Relaxed structures: In3GaTe2S2

Biaxial strain was applied to In3GaTe2S2 in the (0001) plane. Positive strain is tensile. The atoms and the rest of the lattice relaxed, so that the only stress is the imposed one.

In3GaTe2S2 (P3m1), relaxed in PBE+D3(BJ) (VASP):
{"group": "P3m1", "cell": {"a": 4.041, "c": 16.65}, "sites": [["Ga", "1a", 0, 0, 0.6725], ["In", "1a", 0, 0, 0.8303], ["In", "1c", "2/3", "1/3", 0.1744], ["In", "1c", "2/3", "1/3", 0.3418], ["S", "1a", 0, 0, 0.4082], ["S", "1c", "2/3", "1/3", 0.8962], ["Te", "1a", 0, 0, 0.0818], ["Te", "1c", "2/3", "1/3", 0.5949]]}

In3GaTe2S2 (P3m1), relaxed in optB88-vdW (SIESTA):
{"group": "P3m1", "cell": {"a": 4.117, "c": 16.814}, "sites": [["Ga", "1a", 0, 0, 0.6722], ["In", "1a", 0, 0, 0.8303], ["In", "1c", "2/3", "1/3", 0.1736], ["In", "1c", "2/3", "1/3", 0.3416], ["S", "1a", 0, 0, 0.4088], ["S", "1c", "2/3", "1/3", 0.8971], ["Te", "1a", 0, 0, 0.0818], ["Te", "1c", "2/3", "1/3", 0.5945]]}

In3GaTe2S2 (P3m1), -0.75% biaxial strain in the (0001) plane, relaxed in r2SCAN+D3(BJ) (VASP):
{"group": "P3m1", "cell": {"a": 4.004, "c": 16.949}, "sites": [["Ga", "1a", 0, 0, 0.674], ["In", "1a", 0, 0, 0.8281], ["In", "1c", "2/3", "1/3", 0.1762], ["In", "1c", "2/3", "1/3", 0.3401], ["S", "1a", 0, 0, 0.4051], ["S", "1c", "2/3", "1/3", 0.8928], ["Te", "1a", 0, 0, 0.0855], ["Te", "1c", "2/3", "1/3", 0.5982]]}

In3GaTe2S2 (P3m1), -0.75% biaxial strain in the (0001) plane, relaxed in PBE+D3(BJ) (VASP):
{"group": "P3m1", "cell": {"a": 4.011, "c": 16.728}, "sites": [["Ga", "1a", 0, 0, 0.6729], ["In", "1a", 0, 0, 0.8298], ["In", "1c", "2/3", "1/3", 0.1748], ["In", "1c", "2/3", "1/3", 0.3413], ["S", "1a", 0, 0, 0.4085], ["S", "1c", "2/3", "1/3", 0.8966], ["Te", "1a", 0, 0, 0.0816], ["Te", "1c", "2/3", "1/3", 0.5947]]}

In3GaTe2S2 (P3m1), -0.75% biaxial strain in the (0001) plane, relaxed in optB88-vdW (SIESTA):
{"group": "P3m1", "cell": {"a": 4.086, "c": 16.899}, "sites": [["Ga", "1a", 0, 0, 0.6725], ["In", "1a", 0, 0, 0.8296], ["In", "1c", "2/3", "1/3", 0.1741], ["In", "1c", "2/3", "1/3", 0.3411], ["S", "1a", 0, 0, 0.4091], ["S", "1c", "2/3", "1/3", 0.8973], ["Te", "1a", 0, 0, 0.0818], ["Te", "1c", "2/3", "1/3", 0.5944]]}

In3GaTe2S2 (P3m1), +0.75% biaxial strain in the (0001) plane, relaxed in r2SCAN+D3(BJ) (VASP):
{"group": "P3m1", "cell": {"a": 4.064, "c": 16.791}, "sites": [["Ga", "1a", 0, 0, 0.6734], ["In", "1a", 0, 0, 0.8293], ["In", "1c", "2/3", "1/3", 0.1753], ["In", "1c", "2/3", "1/3", 0.341], ["S", "1a", 0, 0, 0.4044], ["S", "1c", "2/3", "1/3", 0.8922], ["Te", "1a", 0, 0, 0.0858], ["Te", "1c", "2/3", "1/3", 0.5986]]}

In3GaTe2S2 (P3m1), +0.75% biaxial strain in the (0001) plane, relaxed in PBE+D3(BJ) (VASP):
{"group": "P3m1", "cell": {"a": 4.071, "c": 16.572}, "sites": [["Ga", "1a", 0, 0, 0.6722], ["In", "1a", 0, 0, 0.8308], ["In", "1c", "2/3", "1/3", 0.174], ["In", "1c", "2/3", "1/3", 0.3423], ["S", "1a", 0, 0, 0.4078], ["S", "1c", "2/3", "1/3", 0.8958], ["Te", "1a", 0, 0, 0.082], ["Te", "1c", "2/3", "1/3", 0.595]]}

In3GaTe2S2 (P3m1), +0.75% biaxial strain in the (0001) plane, relaxed in optB88-vdW (SIESTA):
{"group": "P3m1", "cell": {"a": 4.148, "c": 16.723}, "sites": [["Ga", "1a", 0, 0, 0.6718], ["In", "1a", 0, 0, 0.8309], ["In", "1c", "2/3", "1/3", 0.1732], ["In", "1c", "2/3", "1/3", 0.3423], ["S", "1a", 0, 0, 0.4087], ["S", "1c", "2/3", "1/3", 0.8969], ["Te", "1a", 0, 0, 0.0819], ["Te", "1c", "2/3", "1/3", 0.5944]]}

In3GaTe2S2 (P3m1), +1.5% biaxial strain in the (0001) plane, relaxed in r2SCAN+D3(BJ) (VASP):
{"group": "P3m1", "cell": {"a": 4.095, "c": 16.708}, "sites": [["Ga", "1a", 0, 0, 0.6732], ["In", "1a", 0, 0, 0.8299], ["In", "1c", "2/3", "1/3", 0.1749], ["In", "1c", "2/3", "1/3", 0.3415], ["S", "1a", 0, 0, 0.4041], ["S", "1c", "2/3", "1/3", 0.8919], ["Te", "1a", 0, 0, 0.0859], ["Te", "1c", "2/3", "1/3", 0.5988]]}

In3GaTe2S2 (P3m1), +1.5% biaxial strain in the (0001) plane, relaxed in PBE+D3(BJ) (VASP):
{"group": "P3m1", "cell": {"a": 4.102, "c": 16.489}, "sites": [["Ga", "1a", 0, 0, 0.6718], ["In", "1a", 0, 0, 0.8314], ["In", "1c", "2/3", "1/3", 0.1736], ["In", "1c", "2/3", "1/3", 0.3429], ["S", "1a", 0, 0, 0.4075], ["S", "1c", "2/3", "1/3", 0.8954], ["Te", "1a", 0, 0, 0.0822], ["Te", "1c", "2/3", "1/3", 0.5951]]}

In3GaTe2S2 (P3m1), +1.5% biaxial strain in the (0001) plane, relaxed in optB88-vdW (SIESTA):
{"group": "P3m1", "cell": {"a": 4.179, "c": 16.627}, "sites": [["Ga", "1a", 0, 0, 0.6715], ["In", "1a", 0, 0, 0.8317], ["In", "1c", "2/3", "1/3", 0.1727], ["In", "1c", "2/3", "1/3", 0.3428], ["S", "1a", 0, 0, 0.4084], ["S", "1c", "2/3", "1/3", 0.8968], ["Te", "1a", 0, 0, 0.0817], ["Te", "1c", "2/3", "1/3", 0.5944]]}

In3GaTe2S2 (P3m1), +1.5% biaxial strain in the (0001) plane, other dimensions held, relaxed in r2SCAN+D3(BJ) (VASP):
{"group": "P3m1", "cell": {"a": 4.095, "c": 16.867}, "sites": [["Ga", "1a", 0, 0, 0.6736], ["In", "1a", 0, 0, 0.8292], ["In", "1c", "2/3", "1/3", 0.1755], ["In", "1c", "2/3", "1/3", 0.3408], ["S", "1a", 0, 0, 0.403], ["S", "1c", "2/3", "1/3", 0.8908], ["Te", "1a", 0, 0, 0.0872], ["Te", "1c", "2/3", "1/3", 0.5998]]}

In3GaTe2S2 (P3m1), +1.5% biaxial strain in the (0001) plane, other dimensions held, relaxed in PBE+D3(BJ) (VASP):
{"group": "P3m1", "cell": {"a": 4.102, "c": 16.65}, "sites": [["Ga", "1a", 0, 0, 0.6724], ["In", "1a", 0, 0, 0.8308], ["In", "1c", "2/3", "1/3", 0.1742], ["In", "1c", "2/3", "1/3", 0.3422], ["S", "1a", 0, 0, 0.4064], ["S", "1c", "2/3", "1/3", 0.8945], ["Te", "1a", 0, 0, 0.0834], ["Te", "1c", "2/3", "1/3", 0.5962]]}

In3GaTe2S2 (P3m1), +1.5% biaxial strain in the (0001) plane, other dimensions held, relaxed in optB88-vdW (SIESTA):
{"group": "P3m1", "cell": {"a": 4.179, "c": 16.814}, "sites": [["Ga", "1a", 0, 0, 0.6722], ["In", "1a", 0, 0, 0.831], ["In", "1c", "2/3", "1/3", 0.1733], ["In", "1c", "2/3", "1/3", 0.342], ["S", "1a", 0, 0, 0.4072], ["S", "1c", "2/3", "1/3", 0.8957], ["Te", "1a", 0, 0, 0.0831], ["Te", "1c", "2/3", "1/3", 0.5957]]}
